Relaxed structures: LiAlSn2As4

In LiAlSn2As4 at 3 GPa, every Al atom was replaced by Ga, In or Tl. Each began in the structure of LiAlSn2As4, and the atoms and the lattice relaxed at 3 GPa within its symmetry.

LiGaSn2As4 (I-4), at 3 GPa, relaxed in PBE (VASP):
{"group": "I-4", "cell": {"a": 5.818, "c": 11.786}, "sites": [["As", "8g", 0.2225, 0.2466, 0.1226], ["Ga", "2c", 0, 0.5, 0.25], ["Li", "2a", 0, 0, 0], ["Sn", "2b", 0, 0, 0.5], ["Sn", "2d", 0, 0.5, 0.75]]}

LiInSn2As4 (I-4), at 3 GPa, relaxed in PBE (VASP):
{"group": "I-4", "cell": {"a": 5.97, "c": 11.828}, "sites": [["As", "8g", 0.235, 0.7615, 0.8828], ["In", "2c", 0, 0.5, 0.25], ["Li", "2a", 0, 0, 0], ["Sn", "2b", 0, 0, 0.5], ["Sn", "2d", 0, 0.5, 0.75]]}

LiTlSn2As4 (I-4), at 3 GPa, relaxed in PBE (VASP):
{"group": "I-4", "cell": {"a": 6.027, "c": 11.811}, "sites": [["As", "8g", 0.2313, 0.7565, 0.8848], ["Li", "2a", 0, 0, 0], ["Sn", "2b", 0, 0, 0.5], ["Sn", "2d", 0, 0.5, 0.75], ["Tl", "2c", 0, 0.5, 0.25]]}
